CoRhIn4 (Pmmm)

This crystal was built from RhIn2 (P4/mmm) by making a 1 + 1 superlattice of Rh and Co (100) planes.

How was it computed?
Structure relaxed by r2SCAN in the program VASP. Also run on that structure: the hybrid HSE06 (VASP). Relaxed separately: the machine-learned potential SevenNet-0.

Computing times, on virtual CPUs of a shared Intel Xeon server
Method | k-points | One run
r2SCAN (VASP) | 13×9×4 | not given
r2SCAN (GPAW) | 13×9×4 | 3.8 min on 8 CPUs
rSCAN (GPAW) | 13×9×4 | 4.2 min on 8 CPUs
HSE06 (VASP) | 12×8×4 | not given
SevenNet-0 | n/a | under 1 s on 1 CPU
One run is the wall time to compute the 6-atom cell from scratch, at fixed geometry with those k-points, plus any analysis of its bands, orbitals and charges, which differs between methods. HSE06 (VASP) takes its exact exchange from every second k-point along each axis.

The properties listed below are for a state with no moment on Co. HSE06 tends to make a metal's bands too wide and its moments too large, so a GGA is often nearer to measurement. The density of states is a broadened average over interpolated bands, and can be 20% or more from the value at the Fermi level itself.

What does the calculation predict?
Method | Formation energy (eV/atom) | Volume per atom (Å³) | Bulk modulus (GPa) | Density of states within 0.4 eV of E_F (states/eV per atom)
r2SCAN | −0.185 | 20.26 | n/a | 0.56
HSE06 | n/a | n/a | n/a | 0.40
SevenNet-0 | −0.176 | 20.68 | 92 | n/a

It has no band gap in r2SCAN, and the states at the Fermi level are mainly Co d and Rh d. It has none in HSE06 either.

What is known of its stability?
At 0 K, SevenNet-0 finds a vibration that is very soft or unstable.

Where are the atoms?
The crystal is orthorhombic (Pmmm). Its primitive cell in extended XYZ format, in Å:
6
Lattice="0 -2.9639 0 -4.537 0 0 0 0 -9.0376" pbc="T T T"
Co 0 0 0
Rh 0 0 -4.519
In -2.269 -1.482 0
In -2.269 -1.482 -4.519
In 0 -1.482 -6.849
In 0 -1.482 -2.189